HfZrSn6S16 (Cm)

This crystal was built from ZrSn3S8 (P3m1; itself made from SnS2 by substitution) by replacing 50% of the Zr by Hf in an ordered pattern.

We optimised the atoms and lattice with plane-wave r2SCAN+D3(BJ) in VASP, keeping the symmetry. We then ran the hybrid HSE06+D3(BJ) (VASP) on the result.

Computing times, on virtual CPUs of a shared Intel Xeon server
Method | k-points | One run
r2SCAN+D3(BJ) (VASP) | 5×5×5 | 5 min on 16 CPUs
MS-B86bl (VASP) | 5×5×5 | 9.2 min on 8 CPUs
HSE06+D3(BJ) (VASP) | 3×3×3 | 67 min on 16 CPUs
One run is the wall time to compute the 24-atom cell from scratch, at fixed geometry with those k-points, plus any analysis of its bands, orbitals and charges, which differs between methods.

The formation energy's elemental references include the S8 molecule.

The crystal is monoclinic (Cm). Its primitive cell in extended XYZ format, in Å:
24
Lattice="-3.6601 0 0 0 6.3283 -0.0001 1.83 -3.1639 -23.7488" pbc="T T T"
S -1.83 3.163 -14.882
S 0 -0.001 -14.882
S 0 -2.124 -20.812
S -1.83 1.08 -20.805
S -1.83 -1.07 -23.674
S 0 2.136 -23.667
S -1.83 -1.054 -17.806
S 0 2.109 -17.805
S -1.83 3.16 -2.991
S 0 -0.005 -2.992
S 0 4.219 -8.937
S -1.83 1.055 -8.937
S -1.83 -1.056 -11.861
S 0 2.108 -11.861
S -1.83 5.27 -5.915
S 0 2.106 -5.915
Hf -1.83 3.169 -22.239
Zr 0 0.005 -22.24
Sn 0 -2.11 -16.344
Sn -1.83 1.054 -16.343
Sn 0 4.215 -4.453
Sn -1.83 1.051 -4.453
Sn -1.83 3.163 -10.398
Sn 0 -0.001 -10.398

Property | Method and value
Band gap (eV) | r2SCAN+D3(BJ) gives 1.44, HSE06+D3(BJ) gives 1.93
Formation energy (eV/atom) | r2SCAN+D3(BJ) gives −0.903
Volume per atom (Å³) | r2SCAN+D3(BJ) gives 22.92

In r2SCAN+D3(BJ) the valence edge is mainly S p. Local-orbital LDA in the program SIESTA disagrees on the band gap, giving 0.91 eV.

At 0 K, the machine-learned potential PET-MAD-S 1.6+D3(BJ) finds no imaginary vibration in a supercell of 48 atoms.